Relaxed structures: Si3C2Sn

Hydrostatic pressure was applied to Si3C2Sn. The atoms and the lattice relaxed at each pressure.

Si3C2Sn (P3m1), relaxed in r2SCAN+SOC:
{"group": "P3m1", "cell": {"a": 3.474, "c": 17.52}, "sites": [["C", "1a", 0, 0, 0.3196], ["C", "1a", 0, 0, 0.8755], ["C", "1c", "2/3", "1/3", 0.1486], ["C", "1c", "2/3", "1/3", 0.4597], ["Si", "1a", 0, 0, 0.4914], ["Si", "1a", 0, 0, 0.626], ["Si", "1a", 0, 0, 0.9824], ["Si", "1c", "2/3", "1/3", 0.0413], ["Si", "1c", "2/3", "1/3", 0.3514], ["Si", "1c", "2/3", "1/3", 0.6815], ["Sn", "1a", 0, 0, 0.1934], ["Sn", "1c", "2/3", "1/3", 0.8292]]}

Si3C2Sn (P3m1), at 4 GPa, relaxed in r2SCAN:
{"group": "P3m1", "cell": {"a": 3.437, "c": 17.385}, "sites": [["C", "1a", 0, 0, 0.32], ["C", "1a", 0, 0, 0.8752], ["C", "1c", "2/3", "1/3", 0.1489], ["C", "1c", "2/3", "1/3", 0.46], ["Si", "1a", 0, 0, 0.4912], ["Si", "1a", 0, 0, 0.6254], ["Si", "1a", 0, 0, 0.9821], ["Si", "1c", "2/3", "1/3", 0.0416], ["Si", "1c", "2/3", "1/3", 0.3515], ["Si", "1c", "2/3", "1/3", 0.6817], ["Sn", "1a", 0, 0, 0.1938], ["Sn", "1c", "2/3", "1/3", 0.8286]]}

Si3C2Sn (P3m1), at 4 GPa, relaxed in PBEsol:
{"group": "P3m1", "cell": {"a": 3.42, "c": 17.379}, "sites": [["C", "1a", 0, 0, 0.3206], ["C", "1a", 0, 0, 0.8752], ["C", "1c", "2/3", "1/3", 0.1497], ["C", "1c", "2/3", "1/3", 0.4598], ["Si", "1a", 0, 0, 0.4896], ["Si", "1a", 0, 0, 0.6238], ["Si", "1a", 0, 0, 0.982], ["Si", "1c", "2/3", "1/3", 0.0425], ["Si", "1c", "2/3", "1/3", 0.3512], ["Si", "1c", "2/3", "1/3", 0.6822], ["Sn", "1a", 0, 0, 0.1948], ["Sn", "1c", "2/3", "1/3", 0.8286]]}

Si3C2Sn (P3m1), at 4 GPa, relaxed in r2SCAN+SOC:
{"group": "P3m1", "cell": {"a": 3.437, "c": 17.384}, "sites": [["C", "1a", 0, 0, 0.32], ["C", "1a", 0, 0, 0.8752], ["C", "1c", "2/3", "1/3", 0.1489], ["C", "1c", "2/3", "1/3", 0.46], ["Si", "1a", 0, 0, 0.4912], ["Si", "1a", 0, 0, 0.6254], ["Si", "1a", 0, 0, 0.9821], ["Si", "1c", "2/3", "1/3", 0.0416], ["Si", "1c", "2/3", "1/3", 0.3515], ["Si", "1c", "2/3", "1/3", 0.6817], ["Sn", "1a", 0, 0, 0.1938], ["Sn", "1c", "2/3", "1/3", 0.8286]]}

Si3C2Sn (P3m1), at 4 GPa, relaxed in HSE06:
{"group": "P3m1", "cell": {"a": 3.429, "c": 17.339}, "sites": [["C", "1a", 0, 0, 0.3197], ["C", "1a", 0, 0, 0.8751], ["C", "1c", "2/3", "1/3", 0.1495], ["C", "1c", "2/3", "1/3", 0.4598], ["Si", "1a", 0, 0, 0.4907], ["Si", "1a", 0, 0, 0.6252], ["Si", "1a", 0, 0, 0.9823], ["Si", "1c", "2/3", "1/3", 0.0418], ["Si", "1c", "2/3", "1/3", 0.3512], ["Si", "1c", "2/3", "1/3", 0.6819], ["Sn", "1a", 0, 0, 0.1937], ["Sn", "1c", "2/3", "1/3", 0.8291]]}

Si3C2Sn (P3m1), at 8 GPa, relaxed in r2SCAN:
{"group": "P3m1", "cell": {"a": 3.403, "c": 17.271}, "sites": [["C", "1a", 0, 0, 0.3203], ["C", "1a", 0, 0, 0.8751], ["C", "1c", "2/3", "1/3", 0.1492], ["C", "1c", "2/3", "1/3", 0.4602], ["Si", "1a", 0, 0, 0.4908], ["Si", "1a", 0, 0, 0.6247], ["Si", "1a", 0, 0, 0.9819], ["Si", "1c", "2/3", "1/3", 0.0419], ["Si", "1c", "2/3", "1/3", 0.3515], ["Si", "1c", "2/3", "1/3", 0.682], ["Sn", "1a", 0, 0, 0.1943], ["Sn", "1c", "2/3", "1/3", 0.8282]]}

Si3C2Sn (P3m1), at 8 GPa, relaxed in PBEsol:
{"group": "P3m1", "cell": {"a": 3.38, "c": 17.292}, "sites": [["C", "1a", 0, 0, 0.3208], ["C", "1a", 0, 0, 0.8752], ["C", "1c", "2/3", "1/3", 0.1499], ["C", "1c", "2/3", "1/3", 0.4598], ["Si", "1a", 0, 0, 0.4892], ["Si", "1a", 0, 0, 0.6227], ["Si", "1a", 0, 0, 0.9816], ["Si", "1c", "2/3", "1/3", 0.0431], ["Si", "1c", "2/3", "1/3", 0.3513], ["Si", "1c", "2/3", "1/3", 0.6827], ["Sn", "1a", 0, 0, 0.1955], ["Sn", "1c", "2/3", "1/3", 0.828]]}

Si3C2Sn (P3m1), at 8 GPa, relaxed in r2SCAN+SOC:
{"group": "P3m1", "cell": {"a": 3.403, "c": 17.27}, "sites": [["C", "1a", 0, 0, 0.3203], ["C", "1a", 0, 0, 0.875], ["C", "1c", "2/3", "1/3", 0.1492], ["C", "1c", "2/3", "1/3", 0.4602], ["Si", "1a", 0, 0, 0.4909], ["Si", "1a", 0, 0, 0.6248], ["Si", "1a", 0, 0, 0.9818], ["Si", "1c", "2/3", "1/3", 0.0419], ["Si", "1c", "2/3", "1/3", 0.3515], ["Si", "1c", "2/3", "1/3", 0.682], ["Sn", "1a", 0, 0, 0.1943], ["Sn", "1c", "2/3", "1/3", 0.8281]]}

Si3C2Sn (P3m1), at 8 GPa, relaxed in HSE06:
{"group": "P3m1", "cell": {"a": 3.397, "c": 17.225}, "sites": [["C", "1a", 0, 0, 0.3202], ["C", "1a", 0, 0, 0.8748], ["C", "1c", "2/3", "1/3", 0.1497], ["C", "1c", "2/3", "1/3", 0.4601], ["Si", "1a", 0, 0, 0.4905], ["Si", "1a", 0, 0, 0.6247], ["Si", "1a", 0, 0, 0.9818], ["Si", "1c", "2/3", "1/3", 0.0422], ["Si", "1c", "2/3", "1/3", 0.3514], ["Si", "1c", "2/3", "1/3", 0.682], ["Sn", "1a", 0, 0, 0.1944], ["Sn", "1c", "2/3", "1/3", 0.8284]]}

Si3C2Sn (P3m1), at 12 GPa, relaxed in r2SCAN:
{"group": "P3m1", "cell": {"a": 3.371, "c": 17.178}, "sites": [["C", "1a", 0, 0, 0.3206], ["C", "1a", 0, 0, 0.875], ["C", "1c", "2/3", "1/3", 0.1494], ["C", "1c", "2/3", "1/3", 0.4602], ["Si", "1a", 0, 0, 0.4906], ["Si", "1a", 0, 0, 0.624], ["Si", "1a", 0, 0, 0.9816], ["Si", "1c", "2/3", "1/3", 0.0423], ["Si", "1c", "2/3", "1/3", 0.3515], ["Si", "1c", "2/3", "1/3", 0.6823], ["Sn", "1a", 0, 0, 0.1947], ["Sn", "1c", "2/3", "1/3", 0.8278]]}

Si3C2Sn (P3m1), at 12 GPa, relaxed in PBEsol:
{"group": "P3m1", "cell": {"a": 3.341, "c": 17.234}, "sites": [["C", "1a", 0, 0, 0.321], ["C", "1a", 0, 0, 0.8755], ["C", "1c", "2/3", "1/3", 0.1501], ["C", "1c", "2/3", "1/3", 0.4597], ["Si", "1a", 0, 0, 0.4888], ["Si", "1a", 0, 0, 0.6215], ["Si", "1a", 0, 0, 0.9812], ["Si", "1c", "2/3", "1/3", 0.0438], ["Si", "1c", "2/3", "1/3", 0.3513], ["Si", "1c", "2/3", "1/3", 0.6834], ["Sn", "1a", 0, 0, 0.1962], ["Sn", "1c", "2/3", "1/3", 0.8275]]}

Si3C2Sn (P3m1), at 12 GPa, relaxed in r2SCAN+SOC:
{"group": "P3m1", "cell": {"a": 3.37, "c": 17.177}, "sites": [["C", "1a", 0, 0, 0.3206], ["C", "1a", 0, 0, 0.875], ["C", "1c", "2/3", "1/3", 0.1494], ["C", "1c", "2/3", "1/3", 0.4602], ["Si", "1a", 0, 0, 0.4906], ["Si", "1a", 0, 0, 0.624], ["Si", "1a", 0, 0, 0.9816], ["Si", "1c", "2/3", "1/3", 0.0423], ["Si", "1c", "2/3", "1/3", 0.3515], ["Si", "1c", "2/3", "1/3", 0.6823], ["Sn", "1a", 0, 0, 0.1947], ["Sn", "1c", "2/3", "1/3", 0.8278]]}

Si3C2Sn (P3m1), at 12 GPa, relaxed in HSE06:
{"group": "P3m1", "cell": {"a": 3.365, "c": 17.137}, "sites": [["C", "1a", 0, 0, 0.3205], ["C", "1a", 0, 0, 0.8747], ["C", "1c", "2/3", "1/3", 0.1499], ["C", "1c", "2/3", "1/3", 0.4602], ["Si", "1a", 0, 0, 0.4902], ["Si", "1a", 0, 0, 0.624], ["Si", "1a", 0, 0, 0.9814], ["Si", "1c", "2/3", "1/3", 0.0427], ["Si", "1c", "2/3", "1/3", 0.3515], ["Si", "1c", "2/3", "1/3", 0.6821], ["Sn", "1a", 0, 0, 0.195], ["Sn", "1c", "2/3", "1/3", 0.8277]]}
